Relaxed structures: SnSiGe2

Films of SnSiGe2 with (11-20) faces were cut to different thicknesses. Hydrogen caps every broken bond. Indices refer to the conventional cell of the ordered crystal (R3m). On the cubic axes of the simpler crystal in which Si and Sn aren't told apart, (11-20) is of the type {110}. The in-plane lattice was held at the bulk's, and all atoms relaxed.

The (11-20) surface of SnSiGe2 (R3m), 4.1 Å film, hydrogen-capped, relaxed in PBE (CP2K):
16
Lattice="7.2708 -0.0003 0 -2.408 6.8361 0 0 0 17.8596" pbc="T T F"
H 1.974 6.141 6.419
H -0.511 3.074 6.741
H 3.058 3.249 6.656
H -2.014 6.31 6.724
Sn 1.227 6.817 7.829
Ge 3.768 2.624 7.888
Si 6.026 3.464 7.99
Ge -1.265 5.892 8.02
Ge -0.061 2.474 9.84
Si 7.23 0.045 9.87
Sn 2.431 3.399 10.031
Ge 2.564 6.043 9.972
H -0.81 2.892 11.135
H -1.715 6.492 11.119
H 1.854 6.667 11.204
H 3.178 2.723 11.441

The (11-20) surface of SnSiGe2 (R3m), 6.2 Å film, hydrogen-capped, relaxed in PBE (CP2K):
20
Lattice="7.2708 -0.0003 0 -2.408 6.8361 0 0 0 19.9201" pbc="T T F"
H 1.936 6.097 6.384
H 3.123 3.271 6.558
H -0.449 3.087 6.802
H -2.065 6.293 6.761
Ge 3.78 2.627 7.81
Sn 1.211 6.824 7.784
Si 6.039 3.456 8.03
Ge -1.287 5.903 8.051
Si 7.228 0.017 9.96
Ge -0.098 2.5 9.96
Sn 2.439 3.411 9.96
Ge 2.527 6.059 9.96
Si 6.039 3.456 11.89
Ge -1.287 5.903 11.869
Ge 3.78 2.627 12.11
Sn 1.211 6.824 12.136
H -0.449 3.087 13.118
H -2.065 6.293 13.159
H 3.123 3.271 13.362
H 1.936 6.097 13.537

The (11-20) surface of SnSiGe2 (R3m), 8.2 Å film, hydrogen-capped, relaxed in PBE (CP2K):
24
Lattice="7.2708 -0.0003 0 -2.408 6.8361 0 0 0 21.9806" pbc="T T F"
H 1.895 6.095 6.304
H 3.156 3.286 6.512
H -0.421 3.088 6.844
H -2.089 6.288 6.806
Sn 1.217 6.824 7.727
Ge 3.784 2.625 7.771
Si 6.038 3.454 8.054
Ge -1.273 5.903 8.076
Sn 2.43 3.41 9.916
Ge 2.541 6.05 9.895
Si 7.243 0.006 9.995
Ge -0.113 2.504 10
Si 6.039 3.424 11.986
Ge -1.317 5.922 11.981
Ge 3.745 2.632 12.086
Sn 1.226 6.828 12.065
Si 7.242 0.036 13.927
Ge -0.069 2.485 13.905
Ge 2.58 6.043 14.209
Sn 2.421 3.406 14.253
H -1.625 6.506 15.137
H -0.885 2.87 15.175
H 1.952 6.704 15.468
H 3.099 2.677 15.677
